Monoclinic AgRhSi2 from first principles

This crystal was modelled from MgRhSi2 (P21/m) by replacing Mg by Ag.

We optimised the atoms and lattice with plane-wave PBEsol in our DFT code, keeping the symmetry. For comparison we relaxed it with the hybrid HSEsol (our DFT code) and the machine-learned potential PET-OMat-S.

Computing times, on virtual CPUs of a shared AMD EPYC server
Method | k-points | One run
PBEsol (our DFT code) | 10×11×4 | 63 s on 1 CPU
r2SCAN (VASP) | 10×11×4 | not given
r2SCAN-L (VASP) | 10×11×4 | not given
HSEsol (our DFT code) | 8×9×3 | 61 s on 4 CPUs
HSE06 (our DFT code) | 8×9×3 | 64 s on 4 CPUs
PET-OMat-S | n/a | under 1 s on 1 CPU
One run is the wall time to compute the 8-atom cell from scratch, at fixed geometry with those k-points, plus any analysis of its bands, orbitals and charges, which differs between methods.

HSEsol tends to make a metal's bands too wide and its moments too large, so a GGA is often nearer to measurement. HSEsol is HSE06's screened hybrid on PBEsol in place of PBE. The density of states is a broadened average over interpolated bands, and can be 20% or more from the value at the Fermi level itself.

The crystal is monoclinic (P21/m). Its primitive cell in POSCAR format:
AgRhSi2
1.0
3.5266 0 0.0025
0 3.7085 0
-1.1746 0 9.3029
Ag Si Rh
2 4 2
Direct
0.1449 0.75 0.2013
0.8551 0.25 0.7987
0.4002 0.75 0.9244
0.5998 0.25 0.0756
0.7467 0.75 0.4935
0.2533 0.25 0.5065
0.3037 0.75 0.6657
0.6963 0.25 0.3343

Property | Method and value
Formation energy (eV/atom) | PBEsol gives −0.297, PET-OMat-S gives −0.241
Volume per atom (Å³) | PBEsol gives 15.21, HSEsol gives 15.17, PET-OMat-S gives 15.99
Bulk modulus (GPa) | PBEsol gives 125
Density of states at E_F (states/eV per atom) | PBEsol gives 0.27, HSEsol gives 0.19
Shear modulus (GPa) | PBEsol gives 28
Debye temperature from elasticity (K) | PBEsol gives 267
Highest phonon at Γ (cm⁻¹) | PBEsol gives 440, PET-OMat-S gives 420

It has no band gap in PBEsol, and the states at the Fermi level are mainly Si p and Rh d. It has none in HSEsol either.

At 0 K, PBEsol finds no imaginary vibration at the zone centre, though PET-OMat-S finds almost no stiffness against one strain. The hybrid HSE06 in our DFT code relaxes the crystal into a higher symmetry, or very nearly so.